Tetragonal BaAuAl6 from first principles

The starting structure is a calculated one from the Open Quantum Materials Database.

Structure relaxed by r2SCAN in our DFT code. Relaxed separately: PBEsol (our DFT code) and the machine-learned potential PET-OMAD-S.

Computing times, on virtual CPUs of a shared AMD EPYC server
Method | k-points | One run
r2SCAN (our DFT code) | 8×8×4 | 31 s on 1 CPU
PBEsol (our DFT code) | 8×8×4 | 21 s on 1 CPU
rSCAN (GPAW) | 8×8×4 | not given
HSE06 (our DFT code) | 7×7×3 | 44 s on 2 CPUs
PET-OMAD-S | n/a | under 1 s on 1 CPU
One run is the wall time to compute the 8-atom cell from scratch, at fixed geometry with those k-points, plus any analysis of its bands, orbitals and charges, which differs between methods.

The resistivity is only the part that phonons cause in a perfect, ordered crystal, by the Boltzmann equation with harmonic phonons and no thermal expansion. In tests, half of 74 compounds measured 1.1 to 2 times r2SCAN's value, or 1.2 to 2.1 times PBEsol's, in part from their defects. A quarter measured more, carbides often several times as much, and a few about a third less than was computed. Spin-orbit coupling is left out, and can matter with Au: in tests with Ta, W, Re, Ir and Pt, leaving it out put the resistivity 4 to 36% low. The mean over directions is the inverse of the mean conductivity, and is near a polycrystal's value. The density of states is a broadened average over interpolated bands, and can be 20% or more from the value at the Fermi level itself.

The crystal is tetragonal (P4/mmm). Its primitive cell in POSCAR format:
BaAuAl6
1.0
4.459 0 0
0 4.459 0
0 0 8.516
Al Ba Au
6 1 1
Direct
0.5 0.5 0.1556
0.5 0.5 0.8444
0 0.5 0.3323
0 0.5 0.6677
0.5 0 0.3323
0.5 0 0.6677
0 0 0
0 0 0.5

Property | r2SCAN | PBEsol | PET-OMAD-S
Formation energy (eV/atom) | −0.351 | −0.326 | −0.289
Volume per atom (Å³) | 21.17 | 20.78 | 20.91
Resistivity from phonons at 300 K (mean over directions), in μΩ cm | 16.4 | 16.0 | n/a
Bulk modulus (GPa) | n/a | 73 | 66
Density of states at E_F (states/eV per atom) | 0.25 | 0.26 | n/a
Shear modulus (GPa) | n/a | 40 | 36

It has no band gap in r2SCAN, and the states at the Fermi level are mainly Al p. It has none in HSE06 either.

At 0 K, r2SCAN finds no imaginary vibration in a supercell of 144 atoms.